Relaxed structures: Ti2InN

Superlattices of Ti2InN and Ti2AlN were built with (0001) interfaces. Each has n planes of In and then n of Al, and n was varied. Indices refer to the conventional cell of the ordered crystal (P63/mmc). Each stands free: its atoms and lattice relaxed, so the two kinds of layer share one in-plane lattice. The two pure crystals are given unstrained, in the same structure.

Ti4AlInN2 (P-6m2), 1 + 1 superlattice, relaxed in r2SCAN (VASP):
{"group": "P-6m2", "cell": {"a": 3.028, "c": 13.827}, "sites": [["Al", "1e", "2/3", "1/3", 0], ["In", "1d", "1/3", "2/3", 0.5], ["N", "2g", 0, 0, 0.2444], ["Ti", "2h", "1/3", "2/3", 0.1604], ["Ti", "2i", "2/3", "1/3", 0.3262]]}

Ti4AlInN2 (P-6m2), 1 + 1 superlattice, relaxed in PBEsol (VASP):
{"group": "P-6m2", "cell": {"a": 3.009, "c": 13.726}, "sites": [["Al", "1e", "2/3", "1/3", 0], ["In", "1d", "1/3", "2/3", 0.5], ["N", "2g", 0, 0, 0.2448], ["Ti", "2h", "1/3", "2/3", 0.1616], ["Ti", "2i", "2/3", "1/3", 0.3262]]}

Ti4AlInN2 (P-3m1), 2 + 2 superlattice, relaxed in PBEsol (VASP):
{"group": "P-3m1", "cell": {"a": 3.007, "c": 27.486}, "sites": [["Al", "2d", "1/3", "2/3", 0.1221], ["In", "2d", "1/3", "2/3", 0.6279], ["N", "1a", 0, 0, 0], ["N", "1b", 0, 0, 0.5], ["N", "2c", 0, 0, 0.2445], ["Ti", "2d", "1/3", "2/3", 0.2852], ["Ti", "2d", "1/3", "2/3", 0.4591], ["Ti", "2d", "1/3", "2/3", 0.7971], ["Ti", "2d", "1/3", "2/3", 0.9587]]}
